Hexagonal LaRu2Zn3 from first principles

This crystal was modelled from LaRh2Zn3 (P6/mmm) by replacing Rh by Ru.

Structure relaxed by r2SCAN in a DFT program. Relaxed separately: PBEsol.

Computing times, on virtual CPUs of a shared Intel Xeon server
Method | k-points | One run
r2SCAN | 8×8×9 | 47 s on 1 CPU
PBEsol | 8×8×9 | 36 s on 1 CPU
r2SCAN+SOC | 8×8×9 | 70 s on 1 CPU
HSE06 | 7×7×7 | 68 s on 4 CPUs
PBEsol+DMFT (w2dynamics) | 10×10×10 | not given
One run is the wall time to compute the 6-atom cell from scratch, at fixed geometry with those k-points, plus any analysis of its bands, orbitals and charges, which differs between methods. DMFT's k-points and times are for primitive cells, which can have fewer atoms, and one run covers its bands and all the iterations of its loop.

A machine-learned potential finds that this structure, once disturbed, distorts and gains at least 6 meV per atom. The plasma energy is the unscreened one, from the bands' slopes on the Fermi surface, which was sampled on a fine grid of its own, and not on the k-mesh. It is not the plasmon's energy, which is shifted by transitions between bands. Among metals that have been measured, Drude fits to optical data mostly come within 10% of such values for simple and noble metals. They are up to about 40% lower for transition metals and their compounds, and lower still for strongly correlated ones. The mean over directions is a root mean square, and can be far from the value in any one direction: here the values in the basal plane and along c differ by a factor of up to 2.1. The product ρλ of resistivity and mean free path follows from the Fermi surface alone, which was sampled on a fine grid of its own, and not on the k-mesh. It assumes one mean free path λ for all electrons, and gives neither ρ nor λ by itself. The smaller it is, the less resistivity a thin film's or wire's surfaces add. As a guide to real films it is rough: among metals that have been measured, fits to resistivity against thickness match it for some, and are larger for most, at times tenfold. The mean over directions is a harmonic one, and can be far from the value in any one direction: here the values in the basal plane and along c differ by a factor of up to 3.7.

The crystal is hexagonal (P6/mmm). Its primitive cell in fractional coordinates:
a, b, c = 5.276, 5.276, 4.261 Å; α, β, γ = 90°, 90°, 120°
Zn 0.5 0 0.5
Zn 0.5 0.5 0.5
Zn 0 0.5 0.5
Ru 0.3333 0.6667 0
Ru 0.6667 0.3333 0
La 0 0 0

Property | r2SCAN | PBEsol
Formation energy (eV/atom) | −0.191 | −0.150
Volume per atom (Å³) | 17.12 | 16.66
Drude plasma energy (mean over directions), in eV | 4.01 | 4.13
Resistivity times mean free path, ρλ (mean over directions), in 10⁻¹⁶ Ω m² | 14.4 | 13.9

It has no band gap in r2SCAN, and the states at the Fermi level are mainly Ru d. It has none in HSE06 either. Dynamical mean-field theory (PBEsol+DMFT in w2dynamics; U = 4.7 eV and J = 0.62 eV on Ru d; no 4f states) describes the paramagnet at 600 K. Such results depend on U and J. The paramagnet is a Fermi liquid. It has a mass enhancement of 1.2 and no large unscreened d moment.

At 0 K, PBEsol finds no imaginary vibration at the zone centre, though the machine-learned potential SevenNet-l3i5 finds it unstable, with imaginary vibration at the zone centre (down to 71i cm⁻¹).